Relaxed structures: ErPd2Sn

Films of ErPd2Sn with (110) faces were cut to different thicknesses. Each has the bulk's composition, and bare surfaces. The in-plane lattice was held at the bulk's, and all atoms relaxed.

ErPd2Sn (Fm-3m), spin-polarized, relaxed in PBEsol:
{"group": "Fm-3m", "cell": {"a": 6.674}, "sites": [["Er", "4a", 0, 0, 0], ["Pd", "8c", 0.25, 0.25, 0.25], ["Sn", "4b", 0, 0, 0.5]]}

The (110) surface of ErPd2Sn (Fm-3m), 4.7 Å film, spin-polarized, relaxed in PBEsol:
8
Lattice="4.7194 0 0 0 6.6742 0 0 0 15.3596" pbc="T T F"
Er 2.36 3.337 6.207
Sn 2.36 0 6.647
Pd 0 1.444 6.777
Pd 0 5.231 6.777
Pd 2.36 1.894 8.583
Pd 2.36 4.781 8.583
Sn 0 3.337 8.712
Er 0 0 9.153

The (110) surface of ErPd2Sn (Fm-3m), 7.1 Å film, spin-polarized, relaxed in PBEsol:
12
Lattice="4.7194 0 0 0 6.6742 0 0 0 17.7192" pbc="T T F"
Er 2.36 3.337 6.319
Sn 2.36 0 6.59
Pd 0 1.548 6.643
Pd 0 5.126 6.643
Er 0 0 8.86
Pd 2.36 1.837 8.86
Sn 0 3.337 8.86
Pd 2.36 4.837 8.86
Sn 2.36 0 11.129
Pd 0 1.548 11.076
Pd 0 5.126 11.076
Er 2.36 3.337 11.4

The (110) surface of ErPd2Sn (Fm-3m), 9.4 Å film, spin-polarized, relaxed in PBEsol:
16
Lattice="4.7194 0 0 0 6.6742 0 0 0 20.0788" pbc="T T F"
Er 2.36 3.337 6.105
Sn 2.36 0 6.484
Pd 0 1.458 6.649
Pd 0 5.216 6.649
Pd 2.36 1.853 8.505
Pd 2.36 4.821 8.505
Sn 0 3.337 8.677
Er 0 0 9.04
Er 2.36 3.337 11.039
Sn 2.36 0 11.401
Pd 0 1.484 11.574
Pd 0 5.19 11.574
Pd 2.36 1.879 13.429
Pd 2.36 4.795 13.429
Sn 0 3.337 13.595
Er 0 0 13.973
